Relaxed structures from a DFT study of Sb on Ge's site in GeSe (Pnma)

They can include metastable forms and reference structures, such as a clean host or a free molecule. Learned potentials proposed many of the starting structures, and made any amorphous part.

A periodic cell (Ge23SbSe24, charge +1), relaxed in DD-RSH-CAM:
48
Lattice="0 -3.7969 -9.0978 0 -11.3908 0 -10.9665 0 -4.5489" pbc="T T T"
Se -9.307 -8.521 -11.486
Se -9.28 -12.25 -11.43
Se -9.268 -4.783 -11.429
Ge -6.758 -12.285 -10.801
Ge -6.829 -8.475 -10.839
Ge -6.753 -4.685 -10.781
Ge -1.385 -12.347 -9.612
Ge -1.338 -8.564 -9.603
Ge -1.379 -4.78 -9.62
Se -7.175 -10.388 -9.163
Se -7.23 -6.601 -9.151
Se -3.837 -12.383 -9.051
Se -3.833 -4.798 -9.05
Se -7.171 -2.794 -9.126
Se -3.81 -8.585 -9.046
Ge -9.653 -10.417 -8.574
Ge -9.663 -2.835 -8.563
Ge -9.712 -6.627 -8.536
Ge -4.149 -10.485 -7.361
Ge -4.142 -6.708 -7.358
Ge -4.134 -2.906 -7.368
Se -9.282 -12.305 -6.894
Se -9.28 -8.533 -6.88
Se -9.296 -4.717 -6.886
Se -1.673 -10.469 -6.753
Se -1.666 -6.664 -6.754
Se -1.645 -2.872 -6.748
Ge -6.799 -12.312 -6.305
Ge -6.789 -8.443 -6.307
Ge -6.799 -4.686 -6.289
Ge -1.324 -12.348 -5.063
Ge -1.319 -8.564 -5.082
Ge -1.323 -4.772 -5.069
Se -7.114 -10.386 -4.612
Se -7.148 -6.588 -4.604
Se -7.152 -2.803 -4.609
Se -3.795 -12.389 -4.505
Se -3.796 -8.591 -4.508
Se -3.799 -4.787 -4.514
Ge -9.639 -6.586 -4.089
Ge -9.639 -2.869 -4.088
Sb -9.67 -10.422 -4.017
Ge -4.135 -10.498 -2.832
Ge -4.155 -6.695 -2.844
Ge -4.146 -2.907 -2.827
Se -1.679 -10.463 -2.193
Se -1.683 -6.673 -2.187
Se -1.673 -2.876 -2.191

A periodic cell (Ge23SbSe24, net moment 1 μB), relaxed in DD-RSH-CAM:
48
Lattice="0 -3.7969 -9.0978 0 -11.3908 0 -10.9665 0 -4.5489" pbc="T T T"
Se -9.294 -8.483 -11.468
Se -9.274 -4.728 -11.471
Se -9.306 -12.232 -11.353
Ge -6.786 -12.268 -10.804
Ge -6.816 -8.474 -10.82
Ge -6.757 -4.676 -10.805
Ge -1.387 -12.365 -9.628
Ge -1.33 -8.556 -9.633
Ge -1.362 -4.79 -9.615
Se -7.145 -10.369 -9.123
Se -7.212 -6.582 -9.15
Se -3.856 -4.795 -9.058
Se -7.166 -2.794 -9.135
Se -3.836 -12.393 -9.037
Se -3.797 -8.595 -9.05
Ge -9.635 -10.414 -8.568
Ge -9.664 -2.824 -8.573
Ge -9.685 -6.621 -8.519
Ge -4.136 -10.491 -7.351
Ge -4.142 -6.701 -7.366
Ge -4.155 -2.924 -7.352
Se -9.264 -12.299 -6.888
Se -9.295 -4.702 -6.877
Se -1.64 -10.482 -6.756
Se -9.264 -8.515 -6.848
Se -1.654 -6.674 -6.785
Se -1.638 -2.872 -6.771
Ge -6.746 -12.305 -6.33
Ge -6.763 -8.472 -6.286
Ge -6.795 -4.701 -6.271
Ge -1.295 -12.361 -5.062
Ge -1.296 -8.568 -5.101
Ge -1.308 -4.774 -5.095
Se -7.087 -10.408 -4.629
Se -7.131 -6.596 -4.567
Se -7.133 -2.791 -4.62
Se -3.798 -12.385 -4.525
Se -3.774 -8.6 -4.513
Se -3.798 -4.798 -4.541
Sb -9.735 -10.384 -4.099
Ge -9.618 -2.831 -4.091
Ge -9.618 -6.602 -4.031
Ge -4.147 -6.7 -2.859
Ge -4.157 -2.908 -2.851
Ge -4.165 -10.508 -2.837
Se -1.677 -10.486 -2.192
Se -1.663 -6.681 -2.204
Se -1.678 -2.885 -2.235

A periodic cell (Ge23SbSe24, charge -1), relaxed in DD-RSH-CAM:
48
Lattice="0 -3.7969 -9.0978 0 -11.3908 0 -10.9665 0 -4.5489" pbc="T T T"
Ge -9.676 -6.117 -13.053
Ge -9.696 -10.447 -12.869
Se -9.275 -12.438 -11.428
Se -9.314 -8.509 -11.249
Ge -6.826 -8.486 -10.852
Se -9.301 -4.783 -10.92
Ge -6.852 -12.316 -10.849
Ge -6.799 -4.733 -10.676
Ge -1.505 -4.784 -9.663
Ge -1.266 -8.561 -9.61
Se -6.995 -10.392 -9.168
Se -3.71 -12.393 -9.021
Se -3.752 -8.592 -9.011
Se -7.014 -6.691 -9.04
Se -3.895 -4.799 -8.997
Se -7.049 -2.778 -9.041
Ge -9.487 -10.286 -8.873
Ge -9.545 -6.604 -8.803
Ge -9.554 -2.91 -8.681
Ge -4.139 -10.515 -7.37
Ge -4.192 -6.749 -7.306
Ge -4.14 -2.867 -7.315
Se -9.065 -12.196 -7.065
Se -9.349 -8.577 -6.963
Se -9.36 -4.751 -6.966
Se -1.67 -10.466 -6.693
Se -1.707 -6.667 -6.694
Se -1.669 -2.892 -6.716
Ge -6.581 -12.342 -6.26
Ge -6.933 -8.467 -6.298
Ge -6.946 -4.683 -6.23
Ge -1.328 -12.378 -5.035
Ge -1.346 -8.557 -5.006
Ge -1.39 -4.775 -5.013
Sb -9.644 -11.012 -4.735
Se -7.084 -10.453 -4.627
Se -7.282 -6.599 -4.573
Se -7.235 -2.743 -4.568
Se -3.843 -12.389 -4.486
Se -3.834 -8.583 -4.471
Se -3.866 -4.799 -4.48
Ge -4.199 -10.49 -2.799
Ge -4.207 -6.706 -2.774
Ge -4.227 -2.909 -2.803
Se -1.715 -10.477 -2.232
Se -1.716 -6.658 -2.184
Se -1.722 -2.871 -2.208
Ge -1.219 -8.562 -0.559

A periodic cell (Ge23SbSe24, net moment 1 μB), relaxed in HSE06:
48
Lattice="0 -3.7969 -9.0978 0 -11.3908 0 -10.9665 0 -4.5489" pbc="T T T"
Ge -9.619 -6.552 -12.998
Se -9.302 -12.28 -11.435
Se -9.243 -8.525 -11.425
Se -9.268 -4.796 -11.203
Ge -6.793 -12.301 -10.809
Ge -6.764 -8.51 -10.822
Ge -6.797 -4.715 -10.755
Ge -1.372 -12.355 -9.649
Ge -1.338 -8.586 -9.636
Ge -1.375 -4.814 -9.61
Se -7.15 -10.416 -9.151
Se -7.043 -6.649 -9.102
Se -7.13 -2.786 -9.102
Se -3.816 -12.4 -9.046
Se -3.796 -8.604 -9.042
Se -3.827 -4.816 -9.035
Ge -9.544 -6.581 -8.773
Ge -9.621 -10.376 -8.568
Ge -9.607 -2.826 -8.59
Ge -4.131 -10.509 -7.366
Ge -4.135 -6.73 -7.354
Ge -4.138 -2.923 -7.36
Se -9.303 -4.741 -6.971
Se -9.297 -12.282 -6.888
Se -9.3 -8.473 -6.925
Se -1.662 -10.491 -6.751
Se -1.654 -6.693 -6.752
Se -1.664 -2.884 -6.754
Ge -6.832 -12.306 -6.308
Ge -6.848 -8.453 -6.327
Ge -6.859 -4.663 -6.293
Ge -1.333 -12.38 -5.068
Ge -1.32 -8.587 -5.074
Ge -1.307 -4.788 -5.086
Se -7.117 -10.386 -4.626
Se -7.163 -6.581 -4.626
Se -7.175 -2.779 -4.592
Se -3.801 -12.396 -4.505
Se -3.792 -8.622 -4.509
Se -3.778 -4.811 -4.526
Sb -9.695 -10.293 -4.229
Ge -9.617 -6.587 -4.033
Ge -4.151 -6.719 -2.856
Ge -4.158 -2.931 -2.851
Ge -4.125 -10.519 -2.814
Se -1.662 -10.491 -2.195
Se -1.695 -6.681 -2.219
Se -1.693 -2.894 -2.202

A periodic cell (Ge23SbSe24, net moment 1 μB), relaxed in DD-RSH-CAM:
48
Lattice="0 -3.7969 -9.0978 0 -11.3908 0 -10.9665 0 -4.5489" pbc="T T T"
Se -9.285 -8.496 -11.461
Se -9.26 -4.741 -11.463
Se -9.306 -12.251 -11.345
Ge -6.785 -12.284 -10.808
Ge -6.802 -8.5 -10.813
Ge -6.737 -4.692 -10.808
Ge -1.38 -12.35 -9.632
Ge -1.339 -8.551 -9.628
Ge -1.354 -4.794 -9.616
Se -7.148 -10.392 -9.117
Se -7.174 -6.599 -9.144
Se -3.852 -4.79 -9.052
Se -7.149 -2.811 -9.14
Se -3.827 -12.381 -9.031
Se -3.801 -8.592 -9.043
Ge -9.643 -10.439 -8.574
Ge -9.647 -6.643 -8.552
Ge -9.646 -2.853 -8.588
Ge -4.146 -6.695 -7.362
Ge -4.129 -10.486 -7.344
Ge -4.148 -2.916 -7.349
Se -9.274 -12.324 -6.897
Se -9.273 -8.527 -6.861
Se -9.29 -4.728 -6.892
Se -1.655 -6.674 -6.781
Se -1.642 -2.868 -6.767
Se -1.636 -10.474 -6.741
Ge -6.759 -12.329 -6.34
Ge -6.78 -8.488 -6.293
Ge -6.797 -4.719 -6.277
Ge -1.293 -12.349 -5.052
Ge -1.301 -8.559 -5.087
Ge -1.315 -4.769 -5.09
Se -7.095 -10.425 -4.635
Se -7.139 -6.608 -4.57
Se -7.135 -2.81 -4.628
Se -3.8 -12.377 -4.519
Se -3.776 -8.6 -4.501
Se -3.812 -4.797 -4.542
Sb -9.74 -10.394 -4.1
Ge -9.616 -2.842 -4.078
Ge -9.623 -6.62 -4.024
Ge -4.154 -6.7 -2.857
Ge -4.16 -2.906 -2.858
Ge -4.155 -10.507 -2.822
Se -1.671 -10.485 -2.185
Se -1.672 -6.671 -2.211
Se -1.682 -2.887 -2.233
